MgCd4Zn3Te8 (P3m1)

MgCd4Zn3Te8 was built from MgCd4Zn3S8 (P3m1; itself made from ZnS by substitution) by replacing S by Te.

VASP relaxed the cell in HSE06, with PBE PAW potentials (Mg, Zn, Cd, Te_GW), a 450 eV cutoff, Gaussian smearing of 0.02 eV, 25% exact exchange screened at 0.2 1/Å, and energies, forces and stresses corrected to twice the k-points along each axis by r2SCAN's change. A copy was also relaxed with r2SCAN (VASP).

Computing times, on virtual CPUs of a shared Intel Xeon server
Method | k-points | One run
HSE06 (VASP) | 4×4×1 | 6.9 min on 16 CPUs
r2SCAN (VASP) | 7×7×1 | 6.6 min on 4 CPUs
MS-B86bl (VASP) | 7×7×1 | 9.3 min on 2 CPUs
SCAN (VASP) | 7×7×1 | 46 min on 2 CPUs
CAM-B3LYP (VASP) | 4×4×1 | 4.2 min on 16 CPUs
G0W0@PBE (VASP) | 3×3×1 | 26 min on 16 CPUs
One run is the wall time to compute the 16-atom cell from scratch, at fixed geometry with those k-points, plus any analysis of its bands, orbitals and charges, which differs between methods. Semilocal runs correct the energies, forces and stresses of HSE06 (VASP) for a coarse k-mesh, and a single run's time leaves them out.

Spin-orbit coupling is left out of the properties listed below, though the crystal holds Te. The HSE06 k-mesh is coarse, which can put its gap about 0.05 eV off.

The crystal is trigonal (P3m1). Its primitive cell in POSCAR format:
MgCd4Zn3Te8
1.0
0 3.9076 2.2561
0 -3.9076 2.2561
29.6851 0 0
Mg Te Zn Cd
1 8 3 4
Direct
0.3333 0.6667 0.3768
0 0 0.5879
0.6667 0.3333 0.9661
0.3333 0.6667 0.2273
0.6667 0.3333 0.3447
0.3333 0.6667 0.8356
0.3333 0.6667 0.4711
0.6667 0.3333 0.7185
0 0 0.0965
0.3333 0.6667 0.7457
0.6667 0.3333 0.2547
0 0 0.4984
0.3333 0.6667 0.1318
0 0 0.0012
0.6667 0.3333 0.8708
0.6667 0.3333 0.623

Method | Band gap (eV) | Formation energy (eV/atom) | Volume per atom (Å³)
HSE06 | 1.61 | −0.633 | 32.71
r2SCAN | 1.22 | −0.604 | 32.53

In HSE06 the gap is direct; the valence edge is mainly Te p; the conduction edge is mainly Te s and Zn s. CAM-B3LYP typically makes a semiconductor's gap 2.5 eV too wide. The hybrid CAM-B3LYP in the program VASP disagrees on the band gap, giving 4.09 eV. Local-orbital LDA in the program SIESTA disagrees on the band gap, giving 0.62 eV.

At 0 K, the machine-learned potential PET-MAD-S 1.6 finds no imaginary vibration in a supercell of 64 atoms.